Computed properties of NaAg4Br5 (C2/m)

The starting structure is that of AgBr (Fm-3m), with 1/5 of the Ag replaced by Na in one ordered arrangement.

How was it computed?
PBE: plane-wave DFT (VASP), gave the structure
MACE-MPA-0: machine-learned potential, relaxed for itself

Computing times, on virtual CPUs of a shared server
Method | k-points | One run
PBE (VASP) | 6×6×6 | 5.3 min on 2 CPUs
MACE-MPA-0 | n/a | under 1 s on 1 CPU
One run is the wall time to compute the 10-atom cell from scratch, at fixed geometry with those k-points, plus any analysis of its bands, orbitals and charges, which differs between methods.

The formation energy's elemental references include the Br2 molecule.

Where are the atoms?
The crystal is monoclinic (C2/m). Its primitive cell in extended XYZ format, in Å:
10
Lattice="-4.1769 0 0 2.0885 6.8647 0 2.0885 1.8853 -8.8391" pbc="T T T"
Na 2.088 4.375 -4.42
Br 0 2.433 -5.34
Br 0 0 0
Br 0 6.317 -3.499
Br 2.088 5.641 -7.132
Br -2.088 3.109 -1.707
Ag 0 1.304 -2.626
Ag 0 7.446 -6.213
Ag 0 5.025 -0.914
Ag 0 3.725 -7.925

Na has 6 Br at 2.99 to 3.00 Å; Ag has 6 Br at 2.89 to 2.94 Å.

What is known of its stability?
At 0 K, MACE-MPA-0 finds no imaginary vibration in a supercell of 80 atoms.

What does the calculation predict?
Property | PBE | MACE-MPA-0
Band gap (eV) | 1.08 | n/a
Formation energy (eV/atom) | −0.637 | −0.702
Volume per atom (Å³) | 25.34 | 25.57
Bulk modulus (GPa) | n/a | 34
Harmonic-mean electron mass (m_e) | 0.221 | n/a
Harmonic-mean hole mass (m_e) | 0.76 | n/a

In PBE the gap is indirect; the valence edge is mainly Ag d and Br p; the conduction edge is mainly Ag s and Br s. The tight-binding model GFN1-xTB disagrees on the band gap, giving 2.12 eV. Local-orbital WC in the program SIESTA disagrees on the volume per atom, giving 23.25 Å³.